Relaxed structures: CdHgSeTe

In CdHgSeTe, every Cd atom was replaced by Mg, Zn or Pb. Each began in the structure of CdHgSeTe, and the atoms and the lattice relaxed within its symmetry.

PbHgSeTe (R3m), unstable to distortion according to a learned potential, relaxed in PBEsol (VASP):
{"group": "R3m", "cell": {"a": 4.641, "c": 23.875}, "sites": [["Hg", "3a", 0, 0, 0.5034], ["Pb", "3a", 0, 0, 0.9964], ["Se", "3a", 0, 0, 0.6171], ["Te", "3a", 0, 0, 0.1331]]}

PbHgSeTe (R3m), held on the lattice of CdHgSeTe, relaxed in PBEsol (VASP):
{"group": "R3m", "cell": {"a": 4.467, "c": 21.829}, "sites": [["Hg", "3a", 0, 0, 0.5018], ["Pb", "3a", 0, 0, 0.9956], ["Se", "3a", 0, 0, 0.62], ["Te", "3a", 0, 0, 0.1326]]}
